Relaxed structures: In5As2P2Sb

The P and Sb atoms of In5As2P2Sb were arranged in different patterns on the sites that they share. All patterns used one cell of 20 atoms with 6 of these sites, and the atoms and the lattice relaxed.

In5As2P2Sb (P1), P1 order with 67% unlike pairs, relaxed in HSE06 (VASP):
20
Lattice="-4.8229 4.8232 -3.0572 -4.8248 -4.8238 -3.0552 -9.6437 -0.0032 6.1061" pbc="T T T"
In -9.703 -0.016 -3.057
In -5.852 -2.043 -3.009
As -3.858 -2.927 -1.531
As -7.769 -0.981 -1.524
P -11.545 0.944 -1.528
P -5.781 2.944 -1.535
In -12.409 -0.993 -0.088
In -2.763 -0.991 -0.084
In -16.452 1.044 -0.143
In -6.806 1.046 -0.14
In -10.673 2.779 0.043
In -8.637 -2.824 0.17
P -10.603 -1.881 1.519
Sb -14.456 0.013 1.523
Sb -4.81 0.015 1.526
As -8.679 1.895 1.521
As -12.59 3.841 1.528
In -9.701 -0.018 3.052
In -13.458 1.997 3.222
P -11.543 0.943 4.581

In5As2P2Sb (P1), P1 order with 67% unlike pairs, relaxed in PBEsol (GPAW):
20
Lattice="-4.7953 4.7843 -3.0445 -4.8104 -4.7994 -3.0445 -9.6054 -0.0151 6.0883" pbc="T T T"
In -5.83 -2.039 -2.999
In -9.666 -0.031 -3.045
As -3.842 -2.915 -1.523
As -7.74 -0.987 -1.516
P -11.493 0.923 -1.518
P -5.752 2.919 -1.528
In -12.358 -1.003 -0.086
In -2.752 -0.988 -0.085
In -16.381 1.015 -0.143
In -6.775 1.03 -0.142
In -10.626 2.745 0.046
In -8.605 -2.819 0.175
P -10.563 -1.881 1.516
Sb -14.395 -0.005 1.523
Sb -4.79 0.01 1.523
As -8.637 1.87 1.521
As -12.535 3.797 1.528
In -9.666 -0.031 3.044
In -13.401 1.965 3.219
P -11.493 0.923 4.571

In5As2P2Sb (P1), P1 order with 67% unlike pairs, relaxed in r2SCAN (VASP):
20
Lattice="-4.8275 4.8242 -3.0577 -4.8326 -4.8289 -3.0572 -9.6601 -0.0054 6.1149" pbc="T T T"
In -9.719 -0.02 -3.057
In -5.862 -2.047 -3.008
As -3.863 -2.932 -1.531
As -7.782 -0.984 -1.523
P -11.56 0.941 -1.524
P -5.786 2.945 -1.535
In -12.427 -0.999 -0.086
In -2.767 -0.994 -0.086
In -16.477 1.04 -0.14
In -6.817 1.045 -0.14
In -10.689 2.777 0.049
In -8.65 -2.829 0.174
P -10.619 -1.884 1.523
Sb -14.477 0.008 1.529
Sb -4.817 0.013 1.529
As -8.69 1.892 1.526
As -12.61 3.84 1.535
In -9.719 -0.021 3.058
In -13.478 1.995 3.231
P -11.56 0.941 4.591

In5As2P2Sb (P1), P1 order with 56% unlike pairs, relaxed in HSE06 (VASP):
20
Lattice="-4.8272 4.8313 -3.055 -4.8255 -4.8261 -3.0494 -9.6495 -0.0018 6.0994" pbc="T T T"
In -5.88 -2.042 -3.032
In -9.634 0.115 -2.923
As -3.894 -2.864 -1.521
As -7.754 -1.043 -1.457
P -11.575 1.005 -1.514
Sb -5.812 2.917 -1.493
In -12.397 -0.993 -0.108
In -3.009 -0.854 -0.064
In -16.474 1.098 -0.117
In -10.59 2.894 -0.058
In -8.709 -2.98 0.069
In -6.75 0.823 0.113
As -12.52 3.919 1.448
P -10.593 -1.91 1.477
Sb -14.46 -0.002 1.48
As -8.702 1.89 1.522
P -4.817 -0.016 1.571
In -9.719 -0.038 3.04
In -13.339 2.001 3.059
P -11.569 0.938 4.56

In5As2P2Sb (P1), P1 order with 56% unlike pairs, relaxed in PBEsol (GPAW):
20
Lattice="-4.8101 4.8093 -3.038 -4.8118 -4.8013 -3.0227 -9.6247 -0.0113 6.0651" pbc="T T T"
In -5.864 -2.029 -3.009
In -9.606 0.114 -2.901
As -3.883 -2.85 -1.506
P -11.544 0.997 -1.502
Sb -5.797 2.896 -1.487
As -7.738 -1.043 -1.444
In -12.357 -0.991 -0.101
In -3.001 -0.845 -0.06
In -16.422 1.095 -0.109
In -10.556 2.875 -0.059
In -8.687 -2.973 0.078
In -6.73 0.815 0.116
As -12.479 3.895 1.441
P -10.562 -1.903 1.474
Sb -14.419 -0.009 1.477
As -8.679 1.877 1.517
P -4.805 -0.021 1.564
In -9.692 -0.045 3.028
In -13.296 1.987 3.045
P -11.537 0.923 4.536

In5As2P2Sb (P1), P1 order with 56% unlike pairs, relaxed in r2SCAN (VASP):
20
Lattice="-4.8317 4.8324 -3.0558 -4.8328 -4.831 -3.0518 -9.6649 -0.0036 6.1082" pbc="T T T"
In -5.891 -2.047 -3.033
In -9.647 0.112 -2.923
As -3.9 -2.866 -1.521
As -7.766 -1.049 -1.455
P -11.59 1.004 -1.511
Sb -5.819 2.917 -1.491
In -12.414 -0.999 -0.107
In -3.015 -0.854 -0.065
In -16.497 1.097 -0.113
In -10.604 2.892 -0.055
In -8.722 -2.987 0.072
In -6.761 0.818 0.116
P -10.608 -1.912 1.48
Sb -14.48 -0.006 1.485
As -8.714 1.888 1.526
As -12.535 3.921 1.453
P -4.824 -0.017 1.575
In -9.733 -0.041 3.046
In -13.356 2 3.065
P -11.585 0.936 4.568

In5As2P2Sb (P1), P1 order with 44% unlike pairs, relaxed in HSE06 (VASP):
20
Lattice="-4.8249 4.8312 -3.0537 -4.8206 -4.8243 -3.0496 -9.6538 0.0017 6.1163" pbc="T T T"
In -9.607 -0.045 -3.222
In -5.786 -1.948 -3.113
As -3.809 -2.877 -1.601
As -7.721 -0.912 -1.607
P -5.759 2.891 -1.624
Sb -11.592 0.929 -1.502
In -2.755 -0.96 -0.09
In -6.834 1.092 -0.137
In -8.777 -2.676 0.05
In -16.317 0.947 0.026
In -12.593 -1.059 0.187
In -10.618 2.915 0.172
Sb -4.827 0.053 1.497
P -10.647 -1.924 1.628
P -14.488 -0.022 1.579
As -8.676 1.891 1.609
As -12.597 3.843 1.622
In -9.697 -0.04 3.097
In -13.517 1.836 3.104
P -11.56 0.975 4.559

In5As2P2Sb (P1), P1 order with 44% unlike pairs, relaxed in PBEsol (GPAW):
20
Lattice="-4.798 4.8124 -3.0364 -4.785 -4.7959 -3.0308 -9.6033 0.0095 6.0991" pbc="T T T"
In -9.548 -0.034 -3.202
In -5.748 -1.934 -3.095
As -3.779 -2.856 -1.592
As -7.67 -0.902 -1.591
P -5.721 2.883 -1.614
Sb -11.524 0.929 -1.488
In -2.734 -0.95 -0.087
In -6.793 1.101 -0.131
In -16.22 0.956 0.042
In -8.726 -2.649 0.063
In -12.522 -1.042 0.203
In -10.564 2.914 0.182
Sb -4.796 0.055 1.496
P -10.587 -1.908 1.632
P -14.406 -0.009 1.587
As -8.628 1.886 1.608
As -12.533 3.833 1.63
In -9.646 -0.033 3.094
In -13.442 1.833 3.106
P -11.496 0.981 4.551

In5As2P2Sb (P1), P1 order with 44% unlike pairs, relaxed in r2SCAN (VASP):
20
Lattice="-4.8276 4.8302 -3.0539 -4.827 -4.8283 -3.0518 -9.6652 -0.0007 6.1225" pbc="T T T"
In -9.619 -0.049 -3.227
In -5.794 -1.952 -3.115
As -3.812 -2.878 -1.604
As -7.729 -0.913 -1.61
P -5.761 2.89 -1.626
Sb -11.604 0.924 -1.499
In -2.758 -0.961 -0.091
In -6.842 1.091 -0.139
In -16.333 0.94 0.029
In -8.788 -2.676 0.05
In -12.608 -1.067 0.192
In -10.628 2.912 0.178
Sb -4.832 0.053 1.5
P -10.66 -1.928 1.633
P -14.504 -0.027 1.584
As -8.683 1.886 1.615
As -12.61 3.839 1.63
In -9.707 -0.046 3.102
In -13.53 1.829 3.109
P -11.571 0.973 4.565
